Magnetic moments of Tm3Fe13B2 (P6/mmm)

The starting structure is that of La3Ni13B2 (Cmmm), with La replaced by Tm, and Ni replaced by Fe.

Method
VASP relaxed the atoms and the lattice in PBE, with PBE PAW potentials (B, Fe_pv, Tm_3), a 520 eV cutoff, Gaussian smearing of 0.1 eV and 6×6×3 k-points along the computed cell's own vectors. The spins are collinear and spin–orbit coupling is left out, so no moment has an orbital part. An atom's moment is the part within a sphere round it, so the atoms' moments needn't add up to the cell's. In a test, such moments on V to Ni lay typically 0.2 to 0.4 μB from measured ordered moments. In a test, a search of spin orders like the one below ended with antiparallel spins for three in four known antiferromagnets, and with parallel ones for seven in eight ferromagnets.

Computing times, on virtual CPUs of a shared server
Method | k-points | Work | Runs | Total CPU time
PBE (VASP) | 6×6×3 | 1 cell of 18 atoms, relaxed | 4 | 9.6 h
A total includes any relaxation, mostly from another method's geometry, and further runs for band edges, spin states, other properties or references, whose cells and meshes can differ.

The 4f electrons of Tm are frozen in the core, as in Tm³⁺, so no computed moment includes theirs. By Hund's rules the free ion has 7 μB, from spin and orbit together, and a crystal's field can lower that. The PBE formation energy is against the pure elements, each relaxed by the same method, and has no fitted corrections. In a test on known compounds, such values lay typically 0.05 eV per atom from measured enthalpies, and over 0.18 in one case of ten. It doesn't show whether the crystal is stable against other compounds.

Structure
The crystal is hexagonal (P6/mmm). Its 18-atom cell in extended XYZ format, in Å:
18
Lattice="2.4964 -4.3239 0 2.4964 4.3239 0 0 0 10.9831" pbc="T T T"
B 2.496 2.883 0
B 2.496 -2.883 0
Fe 0 0 5.492
Fe 1.248 2.162 5.492
Fe 1.248 -2.162 5.492
Fe 2.496 2.883 7.474
Fe 2.496 -2.883 7.474
Fe 2.496 -2.883 3.509
Fe 2.496 2.883 3.509
Fe 0 0 9.471
Fe 1.248 2.162 9.471
Fe 1.248 -2.162 9.471
Fe 0 0 1.512
Fe 1.248 2.162 1.512
Fe 1.248 -2.162 1.512
Tm 2.496 0 0
Tm 2.496 0 7.433
Tm 2.496 0 3.55

Spin moments in μB, without the 4f electrons of Tm, in the same order of atoms:
PBE: −0.12 −0.12 2.15 2.15 2.15 2.29 2.29 2.29 2.29 1.85 1.85 1.85 1.85 1.85 1.85 −0.38 −0.43 −0.43

Results
Net spin moment of the 18-atom cell, without the 4f electrons of Tm: PBE gives 24.86 μB
Formation energy: PBE gives −0.191 eV/atom
Volume: PBE gives 13.17 Å³ per atom

In PBE the state given has antiparallel spins that don't cancel, and no gap or one of under 0.1 eV. Its spins started with sizes of 3 μB on Fe. The crystal was first relaxed from a start with parallel spins, and two other patterns of signs were then tried at that geometry. The first state is the one given. The nearest other had antiparallel spins that don't cancel, with a net moment of 20.59 μB for this cell, and lay 41 meV per atom of Fe above it. An order that wasn't tried may lie lower. The relaxation kept the symmetry of the atoms and their starting spins. Any distortions of under 0.02 Å were then averaged out. The crystal started in the space group Cmmm and ended in P6/mmm.